Relaxed structures from a DFT study of Si on As's site in As2Te3 (C2/m)

They can include metastable forms and reference structures, such as a clean host or a free molecule. Learned potentials proposed many of the starting structures, and made any amorphous part.

A periodic cell (As39SiTe60, charge +1), relaxed in r2SCAN+rVV10:
100
Lattice="-14.6132 0 -0.0479 -6.4507 10.0542 -9.9761 -6.4507 -10.0542 -9.9761" pbc="T T T"
Te -14.845 -0.002 -19.632
As -17.379 -0.009 -18.567
Te -12.689 -2.014 -17.136
Te -20.001 -0.009 -17.095
Te -12.689 2.012 -17.129
Te -23.78 -0.009 -16.652
Te -16.466 -2.03 -16.627
Te -16.464 2.008 -16.617
As -11.62 -4.019 -15.612
As -18.91 -2.035 -15.604
As -11.633 -0.003 -15.631
As -18.914 2.019 -15.608
As -11.626 4.026 -15.6
As -22.439 2.043 -14.455
As -15.123 -4.037 -14.392
As -22.399 -2.038 -14.417
As -15.186 -0.011 -14.403
As -15.15 4.014 -14.415
Te -17.569 -4.035 -13.371
Te -17.585 4.017 -13.374
Te -10.229 -5.986 -13.323
Te -17.614 -0.014 -13.341
Te -10.203 1.909 -13.257
Te -10.252 5.994 -13.325
Te -10.179 -1.921 -13.245
Te -14.029 -6.036 -12.879
Te -21.308 -4.018 -12.893
Te -14.067 -2.014 -12.892
Te -14.076 1.995 -12.902
Te -21.337 4.017 -12.924
Te -14.053 6.02 -12.9
Te -21.482 0 -12.79
As -9.338 -8.026 -11.391
As -16.642 -6.039 -11.426
As -9.305 -4.016 -11.372
As -16.634 -2.011 -11.435
Si -9.333 -0.004 -11.439
As -16.634 2.006 -11.434
As -9.323 4.013 -11.396
As -16.646 6.025 -11.444
As -9.341 8.026 -11.392
Te -11.821 -0.01 -10.402
Te -11.878 -8.038 -10.327
Te -19.172 -6.013 -10.333
Te -11.859 -4.019 -10.336
Te -19.17 -2.007 -10.297
Te -19.173 1.999 -10.298
Te -11.875 4.005 -10.345
Te -19.181 6.005 -10.341
Te -11.884 8.035 -10.33
Te -15.677 -8.049 -9.69
Te -15.658 -4.017 -9.703
Te -8.383 -1.899 -9.727
Te -15.649 0 -9.713
Te -8.388 1.905 -9.741
Te -15.66 4.016 -9.713
Te -8.37 6.012 -9.658
Te -15.679 8.034 -9.7
Te -8.362 -6.019 -9.641
As -18.205 -8.057 -8.618
As -10.914 -6.028 -8.597
As -18.186 -3.996 -8.619
As -10.909 -1.989 -8.609
As -18.163 0.007 -8.579
As -10.914 2.001 -8.614
As -18.187 4.009 -8.615
As -10.919 6.022 -8.6
As -18.209 8.037 -8.631
Te -13.531 -6.027 -7.158
Te -13.515 -2.004 -7.169
Te -13.514 1.998 -7.176
Te -13.53 6.015 -7.159
Te -6.199 -3.992 -7.103
Te -6.165 0.012 -7.055
Te -6.193 4.002 -7.111
Te -9.985 -4.005 -6.67
Te -9.989 4.001 -6.687
Te -17.308 -6.063 -6.601
Te -17.253 -2.02 -6.636
Te -10.005 0.002 -6.642
Te -17.246 2.03 -6.643
Te -17.308 6.057 -6.625
As -12.438 -4.01 -5.651
As -12.435 4.003 -5.656
As -5.081 -2.005 -5.559
As -12.447 -0.001 -5.633
As -5.069 2.023 -5.557
As -15.973 -4.014 -4.44
As -8.679 -2.014 -4.427
As -15.953 0.005 -4.421
As -8.66 2.002 -4.408
As -15.943 4.02 -4.421
Te -11.122 -2.014 -3.394
Te -3.79 0.009 -3.358
Te -11.109 2.011 -3.389
Te -14.891 -2.014 -2.911
Te -7.588 -0.01 -2.902
Te -14.878 2.016 -2.901
As -10.192 -0.007 -1.46
Te -12.73 -0.001 -0.372

A periodic cell (As19SiTe30, charge +1), relaxed in HSE06:
50
Lattice="-0.8559 0 9.9521 7.3066 -10.0542 0.0239 7.3066 10.0542 0.0239" pbc="T T T"
Te 5.362 -1.894 0.242
Te 5.363 1.892 0.243
Te 5.402 -6.028 0.352
Te 12.682 0.001 0.386
Te 5.405 6.028 0.354
As 10.208 -3.986 1.417
As 2.892 -2.013 1.394
As 2.89 2.008 1.389
As 10.205 3.985 1.414
As 10.201 -0.001 1.473
Te 7.514 -8.037 2.698
Te 7.497 -4.024 2.724
Te 7.496 4.022 2.726
Te 7.515 8.03 2.699
Te 7.493 -0.003 2.75
Te 3.677 -3.996 3.377
Te 10.953 -2.028 3.433
Te 3.634 -0.003 3.374
Te 10.95 2.022 3.435
Te 3.675 3.991 3.381
As 8.51 -6.054 4.198
As 8.48 -2.029 4.21
As 1.169 -0.003 4.158
As 8.476 2.023 4.209
As 8.513 6.048 4.201
As 5.191 -2.049 5.727
As 5.19 2.049 5.726
As 5.284 -6.049 5.789
As 12.608 0.001 5.831
As 5.282 6.049 5.786
Te 10.128 -4.036 6.637
Te 10.129 4.034 6.634
Te 2.78 -1.918 6.702
Te 10.159 -0.002 6.664
Te 2.781 1.914 6.703
Te 6.269 -4.005 7.218
Te 6.27 4.004 7.215
Te 6.269 -8.039 7.289
Te 5.996 0 7.291
Te 6.271 8.037 7.285
Si 3.528 -0.001 8.518
As 3.592 -4.07 8.579
As 10.9 -1.985 8.601
As 10.9 1.982 8.604
As 3.596 4.069 8.583
Te 1.127 -0.003 9.585
Te 8.401 5.998 9.649
Te 8.405 -6.005 9.651
Te 8.41 -1.999 9.671
Te 8.407 1.992 9.672

A periodic cell (As19SiTe30, net moment 1 μB), relaxed in HSE06:
50
Lattice="-0.8559 0 9.9521 7.3066 -10.0542 0.0239 7.3066 10.0542 0.0239" pbc="T T T"
Te 5.372 -6.024 0.349
Te 5.39 -1.923 0.269
Te 5.39 1.92 0.266
Te 5.378 6.024 0.348
Te 12.658 0 0.376
As 10.197 -4.038 1.431
As 2.911 -1.979 1.367
As 10.177 0 1.448
As 2.909 1.976 1.362
As 10.19 4.034 1.432
Te 7.509 -8.038 2.705
Te 7.499 -4.038 2.745
Te 7.495 4.036 2.743
Te 7.507 8.037 2.705
Te 7.489 -0.004 2.766
Te 3.679 -4.007 3.361
Te 10.955 -2.023 3.411
Te 3.637 -0.003 3.376
Te 10.948 2.019 3.414
Te 3.684 4.003 3.361
As 8.529 -6.064 4.202
As 8.493 -2.03 4.219
As 1.169 -0.001 4.155
As 8.486 2.023 4.216
As 8.524 6.06 4.202
As 5.255 -6.047 5.788
As 5.249 -2.046 5.799
As 12.537 0.001 5.808
As 5.251 2.044 5.796
As 5.251 6.046 5.783
Te 10.101 -4.038 6.638
Te 10.103 4.036 6.638
Te 2.809 -1.942 6.668
Te 10.088 0 6.653
Te 2.812 1.939 6.669
Te 6.237 -8.053 7.26
Te 6.257 -4.042 7.264
Te 6.141 -0.002 7.306
Te 6.258 4.041 7.259
Te 6.237 8.051 7.254
Si 3.584 -0.003 8.512
As 3.575 -4.032 8.578
As 10.859 -2.001 8.608
As 10.857 2.001 8.609
As 3.58 4.03 8.577
Te 1.144 -0.003 9.567
Te 8.393 -6.035 9.652
Te 8.377 -2.015 9.674
Te 8.374 2.01 9.673
Te 8.388 6.029 9.653

A periodic cell (As19SiTe30, charge -1), relaxed in HSE06:
50
Lattice="-0.8559 0 9.9521 7.3066 -10.0542 0.0239 7.3066 10.0542 0.0239" pbc="T T T"
Te 5.354 -6.015 0.348
Te 5.418 -1.944 0.283
Te 5.418 1.943 0.281
Te 5.357 6.018 0.349
Te 12.662 -0.001 0.385
As 2.934 -1.951 1.338
As 2.933 1.948 1.336
As 10.185 -4.074 1.439
As 10.178 0.001 1.435
As 10.183 4.072 1.44
Te 7.512 -8.037 2.719
Te 7.51 8.036 2.717
Te 7.498 -4.049 2.764
Te 7.486 -0.002 2.762
Te 7.497 4.048 2.762
Te 3.69 -4.019 3.362
Te 10.954 -2.015 3.394
Te 3.651 -0.002 3.372
Te 10.95 2.012 3.395
Te 3.695 4.017 3.362
As 8.548 -6.071 4.213
As 8.499 -2.022 4.22
As 1.181 -0.002 4.157
As 8.495 2.018 4.218
As 8.543 6.069 4.213
As 5.25 -6.049 5.789
As 5.269 -2.043 5.845
As 12.515 0 5.806
As 5.269 2.044 5.84
As 5.243 6.048 5.785
Te 10.096 -4.025 6.637
Te 2.805 -1.98 6.621
Te 10.059 0.001 6.633
Te 2.807 1.98 6.622
Te 10.101 4.023 6.636
Te 6.238 -8.06 7.249
Te 6.236 8.058 7.245
Te 6.249 -4.063 7.284
Te 6.234 -0.001 7.316
Te 6.249 4.063 7.279
Si 3.637 -0.001 8.473
As 3.571 -3.996 8.571
As 10.841 -2.016 8.613
As 10.841 2.016 8.613
As 3.573 3.994 8.572
Te 8.389 -6.058 9.649
Te 1.15 -0.001 9.565
Te 8.362 -2.025 9.67
Te 8.361 2.022 9.668
Te 8.386 6.055 9.65

A periodic cell (As19SiTe30, charge +1), relaxed in DD-RSH-CAM:
50
Lattice="-0.8559 0 9.9521 7.3066 -10.0542 0.0239 7.3066 10.0542 0.0239" pbc="T T T"
Te 5.376 -1.897 0.249
Te 5.377 1.894 0.249
Te 5.417 -6.028 0.36
Te 12.693 0.001 0.394
Te 5.421 6.028 0.362
As 10.197 -3.989 1.42
As 2.881 -2.014 1.395
As 2.88 2.009 1.39
As 10.195 3.987 1.418
As 10.189 -0.002 1.478
Te 7.512 -8.035 2.698
Te 7.492 -4.025 2.72
Te 7.491 4.023 2.722
Te 7.513 8.028 2.698
Te 7.489 -0.003 2.75
Te 3.688 -4 3.384
Te 10.959 -2.032 3.442
Te 3.641 -0.003 3.383
Te 10.956 2.026 3.444
Te 3.686 3.995 3.388
As 8.509 -6.055 4.219
As 8.474 -2.032 4.228
As 1.165 -0.004 4.176
As 8.47 2.026 4.226
As 8.513 6.049 4.222
As 5.189 -2.049 5.707
As 5.189 2.05 5.705
As 5.286 -6.049 5.773
As 12.614 0.001 5.816
As 5.284 6.049 5.77
Te 10.119 -4.036 6.631
Te 10.119 4.034 6.629
Te 2.767 -1.931 6.689
Te 10.158 -0.002 6.656
Te 2.768 1.927 6.69
Te 6.269 -4.002 7.222
Te 6.27 4.002 7.22
Te 6.275 -8.036 7.294
Te 6.006 0.001 7.286
Te 6.276 8.033 7.29
Si 3.533 -0.001 8.512
As 3.606 -4.06 8.573
As 10.914 -1.987 8.599
As 10.913 1.985 8.602
As 3.61 4.06 8.577
Te 8.392 -6.003 9.643
Te 1.114 -0.003 9.579
Te 8.388 5.996 9.64
Te 8.398 -1.997 9.663
Te 8.395 1.989 9.665

A periodic cell (As19SiTe30, net moment 1 μB), relaxed in DD-RSH-CAM:
50
Lattice="-0.8559 0 9.9521 7.3066 -10.0542 0.0239 7.3066 10.0542 0.0239" pbc="T T T"
Te 5.402 -1.924 0.278
Te 5.402 1.921 0.275
Te 5.386 -6.024 0.358
Te 12.671 0.001 0.385
Te 5.392 6.024 0.357
As 10.184 -4.038 1.434
As 2.898 -1.982 1.372
As 2.896 1.978 1.367
As 10.178 4.033 1.435
As 10.164 0 1.452
Te 7.504 -8.037 2.704
Te 7.494 -4.039 2.743
Te 7.489 4.037 2.742
Te 7.503 8.035 2.704
Te 7.485 -0.004 2.766
Te 3.689 -4.006 3.369
Te 10.964 -2.025 3.419
Te 3.644 -0.003 3.384
Te 10.957 2.021 3.421
Te 3.695 4.002 3.369
As 8.529 -6.066 4.22
As 8.489 -2.032 4.235
As 1.164 -0.001 4.17
As 8.481 2.024 4.232
As 8.523 6.062 4.221
As 5.257 -6.046 5.773
As 5.251 -2.043 5.779
As 12.538 0.001 5.793
As 5.254 2.041 5.776
As 5.252 6.046 5.768
Te 10.091 -4.038 6.631
Te 10.079 0 6.646
Te 10.093 4.036 6.63
Te 2.797 -1.946 6.658
Te 2.801 1.943 6.659
Te 6.241 -8.052 7.262
Te 6.261 -4.038 7.266
Te 6.152 -0.002 7.303
Te 6.263 4.037 7.261
Te 6.241 8.05 7.256
Si 3.593 -0.002 8.51
As 3.588 -4.028 8.574
As 10.874 -2.002 8.604
As 10.872 2.002 8.605
As 3.594 4.026 8.573
Te 8.38 -6.034 9.643
Te 1.131 -0.003 9.558
Te 8.375 6.028 9.643
Te 8.366 -2.015 9.665
Te 8.362 2.009 9.665

A periodic cell (As19SiTe30, charge -1), relaxed in DD-RSH-CAM:
50
Lattice="-0.8559 0 9.9521 7.3066 -10.0542 0.0239 7.3066 10.0542 0.0239" pbc="T T T"
Te 5.426 -1.941 0.293
Te 5.426 1.94 0.291
Te 5.366 -6.016 0.357
Te 12.677 -0.001 0.393
Te 5.369 6.017 0.358
As 2.92 -1.957 1.345
As 2.918 1.953 1.343
As 10.171 -4.069 1.441
As 10.167 0.001 1.44
As 10.168 4.067 1.442
Te 7.508 -8.036 2.717
Te 7.506 8.035 2.715
Te 7.494 -4.052 2.764
Te 7.481 -0.002 2.76
Te 7.492 4.05 2.762
Te 3.701 -4.016 3.367
Te 10.964 -2.016 3.401
Te 3.657 -0.001 3.379
Te 10.959 2.014 3.402
Te 3.706 4.013 3.366
As 8.549 -6.074 4.232
As 8.496 -2.023 4.235
As 1.176 -0.002 4.172
As 8.492 2.018 4.233
As 8.545 6.073 4.231
As 5.252 -6.045 5.774
As 5.271 -2.038 5.825
As 12.516 0 5.792
As 5.273 2.039 5.821
As 5.244 6.044 5.769
Te 10.086 -4.027 6.63
Te 2.794 -1.974 6.618
Te 10.047 0.001 6.626
Te 2.797 1.974 6.617
Te 10.092 4.025 6.628
Te 6.24 8.055 7.246
Te 6.242 -8.058 7.25
Te 6.256 -4.056 7.283
Te 6.243 -0.001 7.315
Te 6.256 4.056 7.278
Si 3.642 -0.001 8.479
As 3.584 -3.997 8.568
As 10.857 -2.015 8.609
As 10.857 2.016 8.609
As 3.586 3.996 8.569
Te 8.377 -6.057 9.639
Te 1.139 -0.002 9.552
Te 8.373 6.054 9.64
Te 8.351 -2.024 9.661
Te 8.351 2.022 9.66
